Relaxed structures: Ni3PtSi4

One point defect at a time was put into Ni3PtSi4: Pt-on-Ni antisite (site 2 of 3); Pt-on-Ni antisite (site 3 of 3); C interstitial. The perfect cell has 32 atoms. Its lattice was held, and the atoms relaxed.

A neutral Pt-on-Ni antisite (site 2 of 3) in Ni3PtSi4 (Pm), 32-atom cell, relaxed in r2SCAN:
32
Lattice="-5.2156 0 5.6962 5.2366 0 5.7161 5.2261 6.8268 0.0099" pbc="T T T"
Si 3.518 4.366 0.501
Ni 5.205 5.962 1.128
Pt 2.591 2.56 1.768
Si 0.932 0.809 2.348
Si -0.987 2.56 3.248
Si 4.235 5.969 3.241
Si 4.339 2.56 3.307
Ni -2.583 0.842 3.906
Ni 2.639 0.833 3.942
Ni 2.639 4.287 3.942
Pt 0.037 0.853 4.633
Pt 0.037 4.267 4.633
Pt 5.256 4.297 4.654
Si 1.769 2.56 5.295
Si 1.768 5.966 5.298
Si 6.994 5.981 5.308
Si -1.698 0.754 6.197
Si 3.523 0.865 6.262
Si 3.523 4.255 6.262
Ni 0.031 2.56 6.829
Ni 5.198 2.56 6.832
Ni 5.215 5.985 6.834
Ni 2.578 2.56 7.485
Ni 2.564 5.941 7.486
Ni 7.79 6.006 7.496
Si 0.997 0.851 8.023
Si 0.997 4.269 8.023
Si 6.169 4.311 8.064
Si 4.245 5.978 8.947
Ni 2.654 4.278 9.622
Pt 0.041 0.823 10.35
Si 1.737 2.56 10.892

A neutral Pt-on-Ni antisite (site 2 of 3) in Ni3PtSi4 (Pm), 32-atom cell, relaxed in PBEsol:
32
Lattice="-5.2016 0 5.649 5.2251 0 5.6711 5.2134 6.8343 0.0111" pbc="T T T"
Si 3.514 4.369 0.514
Ni 5.184 5.968 1.109
Pt 2.576 2.563 1.761
Si 0.928 0.809 2.314
Si -0.986 2.563 3.232
Si 4.223 5.975 3.227
Si 4.323 2.563 3.3
Ni -2.567 0.841 3.86
Ni 2.646 0.837 3.898
Ni 2.646 4.289 3.898
Pt 0.049 0.855 4.603
Pt 0.049 4.271 4.603
Pt 5.255 4.304 4.63
Si 1.771 2.563 5.238
Si 1.771 5.97 5.24
Si 6.984 5.989 5.251
Si -1.688 0.756 6.163
Si 3.521 0.866 6.237
Si 3.521 4.26 6.237
Ni 0.017 2.563 6.763
Ni 5.18 2.563 6.767
Ni 5.196 5.992 6.769
Ni 2.557 2.563 7.437
Ni 2.547 5.952 7.437
Ni 7.76 6.008 7.448
Si 0.986 0.852 7.946
Si 0.986 4.274 7.946
Si 6.153 4.317 7.985
Si 4.235 5.985 8.887
Ni 2.658 4.285 9.531
Pt 0.053 0.821 10.279
Si 1.742 2.563 10.786

A neutral Pt-on-Ni antisite (site 3 of 3) in Ni3PtSi4 (Pm), 32-atom cell, relaxed in r2SCAN:
32
Lattice="-5.2156 0 5.6962 5.2366 0 5.7161 5.2261 6.8268 0.0099" pbc="T T T"
Si 3.514 4.273 0.568
Ni 5.205 5.956 1.125
Ni 2.598 2.56 1.777
Si 1.011 0.772 2.368
Si 4.256 2.56 3.249
Si 4.25 5.988 3.233
Si -1.062 2.56 3.346
Ni -2.585 0.826 3.908
Ni 2.649 0.847 3.927
Ni 2.649 4.273 3.927
Pt 0.026 0.85 4.646
Pt 0.026 4.27 4.646
Pt 5.254 4.3 4.608
Si 1.755 2.56 5.275
Si 1.759 5.98 5.295
Si 6.985 5.967 5.305
Si 3.48 0.831 6.206
Si 3.48 4.289 6.206
Si -1.701 0.847 6.264
Ni -0.005 2.56 6.822
Ni 5.216 5.991 6.831
Pt 5.229 2.56 6.862
Ni 2.557 2.56 7.477
Ni 2.579 5.962 7.475
Ni 7.805 5.985 7.485
Si 0.996 0.858 8.017
Si 0.996 4.262 8.017
Si 6.248 4.348 8.084
Si 4.261 5.959 8.939
Ni 2.651 4.294 9.624
Pt 0.039 0.82 10.304
Si 1.83 2.56 10.941

A neutral Pt-on-Ni antisite (site 3 of 3) in Ni3PtSi4 (Pm), 32-atom cell, relaxed in PBEsol:
32
Lattice="-5.2016 0 5.649 5.2251 0 5.6711 5.2134 6.8343 0.0111" pbc="T T T"
Si 3.509 4.276 0.587
Ni 5.183 5.968 1.106
Ni 2.576 2.563 1.773
Si 1.005 0.774 2.339
Si 4.244 2.563 3.235
Si 4.238 5.994 3.219
Si -1.053 2.563 3.329
Ni -2.57 0.827 3.863
Ni 2.654 0.848 3.886
Ni 2.654 4.278 3.886
Pt 0.036 0.849 4.62
Pt 0.036 4.276 4.62
Pt 5.253 4.305 4.58
Si 1.757 2.563 5.218
Si 1.761 5.988 5.237
Si 6.974 5.972 5.248
Si -1.692 0.849 6.236
Si 3.477 0.829 6.177
Si 3.477 4.297 6.177
Ni -0.013 2.563 6.755
Pt 5.21 2.563 6.797
Ni 5.194 5.992 6.766
Ni 2.545 2.563 7.426
Ni 2.563 5.969 7.425
Ni 7.776 5.991 7.436
Si 0.991 0.859 7.936
Si 0.991 4.267 7.936
Si 6.23 4.351 8.01
Si 4.25 5.965 8.879
Ni 2.655 4.299 9.534
Pt 0.051 0.821 10.229
Si 1.831 2.563 10.835

A neutral C interstitial in Ni3PtSi4 (Pm), 32-atom cell, relaxed in r2SCAN:
33
Lattice="-5.2156 0 5.6962 5.2366 0 5.7161 5.2261 6.8268 0.0099" pbc="T T T"
Si 3.562 4.218 0.629
Ni 5.214 5.973 1.173
Ni 2.585 2.527 1.844
Si 1.019 0.854 2.387
Si -0.946 2.545 3.284
Si 4.28 2.575 3.293
Si 4.268 5.973 3.284
Ni -2.553 0.831 3.942
Ni 2.673 4.289 3.952
Ni 2.673 1.068 4.079
Pt 0.037 0.851 4.675
Pt 0.085 4.229 4.69
Pt 5.263 4.269 4.685
Si 1.777 5.973 5.302
Si 7.012 5.973 5.279
Si 1.789 2.606 5.397
Si -1.686 0.853 6.276
Si 3.572 0.902 6.335
Si 3.54 4.267 6.286
Ni 0.008 2.557 6.879
Ni 5.235 2.563 6.889
Ni 5.264 5.973 6.883
Ni 2.557 5.973 7.426
Ni 2.596 2.593 7.55
Ni 7.845 5.973 7.461
Si 1.038 0.877 8.059
Si 6.264 4.243 8.069
Si 1.03 4.266 8.093
Si 4.499 5.973 8.995
C 2.735 5.973 9.332
Ni 2.684 4.053 9.785
Pt 0.095 0.891 10.397
Si 1.8 2.514 11.103

A neutral C interstitial in Ni3PtSi4 (Pm), 32-atom cell, relaxed in PBEsol:
33
Lattice="-5.2016 0 5.649 5.2251 0 5.6711 5.2134 6.8343 0.0111" pbc="T T T"
Si 3.557 4.228 0.645
Ni 5.196 5.98 1.15
Ni 2.569 2.534 1.834
Si 1.012 0.852 2.351
Si -0.942 2.546 3.262
Si 4.271 2.58 3.273
Si 4.264 5.98 3.272
Ni -2.538 0.833 3.896
Ni 2.676 4.293 3.907
Ni 2.681 1.055 4.022
Pt 0.049 0.859 4.65
Pt 0.093 4.234 4.661
Pt 5.262 4.266 4.661
Si 1.78 5.98 5.246
Si 1.793 2.604 5.333
Si 6.978 5.98 5.26
Si -1.676 0.859 6.244
Si 3.568 0.898 6.305
Si 3.537 4.267 6.255
Ni 0.005 2.562 6.81
Ni 5.218 2.564 6.821
Ni 5.234 5.98 6.819
Ni 2.556 5.98 7.383
Ni 7.816 5.98 7.422
Ni 2.581 2.592 7.494
Si 1.032 0.879 7.98
Si 6.246 4.247 7.991
Si 1.024 4.274 8.011
Si 4.486 5.98 8.934
C 2.712 5.98 9.279
Ni 2.693 4.071 9.682
Pt 0.105 0.892 10.321
Si 1.805 2.521 10.993
